Al3GaSe2S2Te2 (P1)

This crystal was modelled from Ga2Se2Te (I41md) by replacing 50% of the Se by S in an ordered pattern, then replacing 75% of the Ga by Al in an ordered pattern.

Method
The geometry is from r2SCAN (VASP, 450 eV cutoff). Values from the hybrid HSE06 (VASP) follow a separate relaxation.

Computing times, on virtual CPUs of a shared Intel Xeon server
Method | k-points | One run
r2SCAN (VASP) | 4×4×5 | 4.8 min on 2 CPUs
MS-PBEl (VASP) | 4×4×5 | 8.8 min on 1 CPU
HSE06 (VASP) | 2×2×2 | 7.5 min on 2 CPUs
HSE12 (VASP) | 2×2×3 | 2.5 min on 4 CPUs
One run is the wall time to compute the 10-atom cell from scratch, at fixed geometry with those k-points, plus any analysis of its bands, orbitals and charges, which differs between methods. Semilocal runs correct the energies, forces and stresses of HSE06 (VASP) for a coarse k-mesh, and a single run's time leaves them out.

Spin-orbit coupling is left out of the properties listed below, though the crystal holds Te. The formation energy's elemental references include the S8 molecule. Optical values are for the mean permittivity over polarisations, from direct transitions, broadened by 0.1 eV or more, and lack excitons, local fields and phonons. They have a k-mesh of their own (6×6×8), which can leave them a few per cent off. For HSE06 they come from its own bands, often on a coarser mesh. The onset of absorption is not the band gap. In tests on known crystals, it was typically 23% too low in PBEsol and 8% too low in r2SCAN, but 9% too high with the hybrid HSE06. The HSE06 k-mesh is coarse, which can put its gap about 0.05 eV off.

Structure
The crystal is triclinic (P1). Its primitive cell in JSON:
{"lattice_angstrom": [[-5.079, 3.6914, 3.7258], [5.0925, 3.7065, 3.7291], [-0.0028, -0.187, -7.4488]], "species": ["Al", "Al", "Al", "Ga", "S", "S", "Se", "Se", "Te", "Te"], "fractional": [[0.22, 0.0001, 0.2141], [0.7482, 0.0329, 0.2799], [0.7825, 0.9975, 0.777], [0.7505, 0.4745, 0.7261], [0.4843, 0.2173, 0.2659], [0.9687, 0.7348, 0.7652], [0.9746, 0.2312, 0.2487], [0.9853, 0.2256, 0.7512], [0.5908, 0.596, 0.9903], [0.3458, 0.841, 0.4817]]}

Stability
At 0 K, the machine-learned potential SevenNet-0 finds no imaginary vibration in a supercell of 80 atoms. Its r2SCAN energy of mixing from Ga2SeSTe and Al2SeSTe in the Cc structure is +4 meV/atom.

Properties
Property | Method and value
Band gap (eV) | r2SCAN gives 2.20, HSE06 gives 2.78
Formation energy (eV/atom) | r2SCAN gives −0.881, HSE06 gives −0.864
Volume per atom (Å³) | r2SCAN gives 27.32, HSE06 gives 27.37
Onset of strong absorption (10 per μm), in eV | r2SCAN gives 3.36, HSE06 gives 3.63

In r2SCAN the gap is indirect; the valence edge is mainly Te p.